Relaxed structures: Pb7S3Se2Te2

In Pb7S3Se2Te2, one Se atom in 4 (site 1 of 2) was replaced by P or Cl. All runs used one cell of 28 atoms, in which the atoms and the lattice relaxed.

P substituting for Se (site 1 of 2) in Pb7S3Se2Te2 (P1), 1 in 4, relaxed in PBEsol (our DFT code):
28
Lattice="0.0196 -8.5783 -0.0028 9.3545 -2.1659 -0.0502 -3.9977 4.3014 9.8678" pbc="T T T"
Pb 0.116 -4.298 0.017
Pb 9.246 -2.174 0.036
S 6.349 -6.444 0.809
S 6.352 -2.168 0.77
Pb 3.483 -6.376 1.362
Pb 3.465 -2.227 1.356
Se 0.462 -6.434 2.083
Se 0.471 -2.149 2.086
Pb 6.882 -8.548 2.85
Pb 6.889 -4.338 2.859
S 3.923 -4.3 3.372
S 3.909 0 3.379
Pb 0.966 0.007 4.142
Pb 0.888 -4.294 4.18
S -1.913 -4.284 4.815
S -1.889 0.006 4.894
Pb 4.567 -6.458 5.276
Pb 4.547 -2.13 5.256
Te 1.588 -6.428 6.378
Te 1.584 -2.15 6.368
Pb -1.465 -1.987 7.131
Pb -1.485 2.014 7.144
Te 4.817 -4.299 7.598
Te 4.792 -0.012 7.599
Pb 1.848 -4.284 8.758
Pb 1.748 -0.015 8.769
Se -1.135 -4.282 9.142
P -1.102 0.007 9.163

P substituting for Se (site 1 of 2) in Pb7S3Se2Te2 (P1), 1 in 4, relaxed in rev-vdW-DF2 (CP2K):
28
Lattice="0.0176 -8.7655 -0.0016 9.5511 -2.2106 -0.0519 -4.0819 4.3927 10.0909" pbc="T T T"
Pb 0.124 -4.393 0.033
Pb 9.444 -2.218 0.049
S 6.457 -6.585 0.803
S 6.479 -2.21 0.76
Pb 3.565 -6.523 1.418
Pb 3.539 -2.265 1.414
Se 0.461 -6.577 2.114
Se 0.479 -2.194 2.114
Pb 7.045 -8.739 2.934
Pb 7.047 -4.427 2.943
S 4.005 -4.392 3.438
S 3.989 -0.004 3.448
Pb 0.99 0.007 4.243
Pb 0.912 -4.388 4.286
S -1.967 -4.377 4.892
S -1.945 0.003 4.975
Pb 4.657 -6.598 5.413
Pb 4.638 -2.178 5.387
Te 1.603 -6.567 6.496
Te 1.601 -2.197 6.489
Pb -1.496 -2.034 7.322
Pb -1.514 2.058 7.339
Te 4.926 -4.394 7.757
Te 4.903 -0.013 7.755
Pb 1.888 -4.376 8.972
Pb 1.785 -0.016 8.991
Se -1.152 -4.377 9.34
P -1.127 0.006 9.36

Cl substituting for Se (site 1 of 2) in Pb7S3Se2Te2 (P1), 1 in 4, relaxed in PBEsol (our DFT code):
28
Lattice="0.0184 -8.729 -0.0061 9.4491 -2.2025 0.0287 -3.9542 4.3799 9.7366" pbc="T T T"
Pb -0.024 0 0.088
Pb 9.277 -6.57 0.165
S 6.515 -6.564 0.895
S 6.479 -2.194 0.911
Pb 3.528 -6.627 1.462
Pb 3.532 -2.118 1.465
Se 0.533 -6.544 2.099
Se 0.506 -2.186 2.1
Pb 6.985 -8.781 2.83
Pb 6.953 -4.332 2.826
S 3.969 0 3.314
S 3.987 -4.373 3.363
Pb 1.065 -4.355 4.097
Pb 0.948 -0.007 4.139
S -1.874 0.01 4.837
S -1.847 -4.363 4.864
Pb 4.607 -6.526 5.281
Pb 4.619 -2.22 5.297
Te 1.634 -6.55 6.367
Te 1.641 -2.178 6.374
Pb -1.474 -2.262 6.771
Pb -1.488 2.279 6.773
Te 4.936 -4.367 7.584
Te 4.895 -0.009 7.608
Pb 1.948 -4.363 8.659
Pb 1.994 0.011 8.659
Se -1.052 -4.356 9.021
Cl -1.11 0.013 9.019

Cl substituting for Se (site 1 of 2) in Pb7S3Se2Te2 (P1), 1 in 4, relaxed in rev-vdW-DF2 (CP2K):
28
Lattice="0.0165 -8.9028 -0.0053 9.645 -2.2438 0.0163 -4.049 4.465 9.9666" pbc="T T T"
Pb -0.013 -0.001 0.094
Pb 9.479 -6.698 0.159
S 6.662 -6.69 0.895
S 6.61 -2.24 0.919
Pb 3.588 -6.758 1.494
Pb 3.6 -2.159 1.495
Se 0.549 -6.674 2.148
Se 0.516 -2.229 2.151
Pb 7.113 -8.954 2.875
Pb 7.086 -4.419 2.869
S 4.071 -4.461 3.445
S 4.062 0.002 3.378
Pb 1.065 -4.442 4.187
Pb 0.939 -0.007 4.232
S -1.927 0.012 4.948
S -1.902 -4.453 4.991
Pb 4.681 -6.656 5.406
Pb 4.692 -2.267 5.427
Te 1.646 -6.682 6.509
Te 1.654 -2.22 6.513
Pb -1.52 -2.306 6.934
Pb -1.527 2.322 6.932
Te 5.037 -4.455 7.759
Te 4.996 -0.009 7.789
Pb 1.975 -4.448 8.841
Pb 2.037 0.012 8.84
Se -1.076 -4.444 9.24
Cl -1.123 0.011 9.236
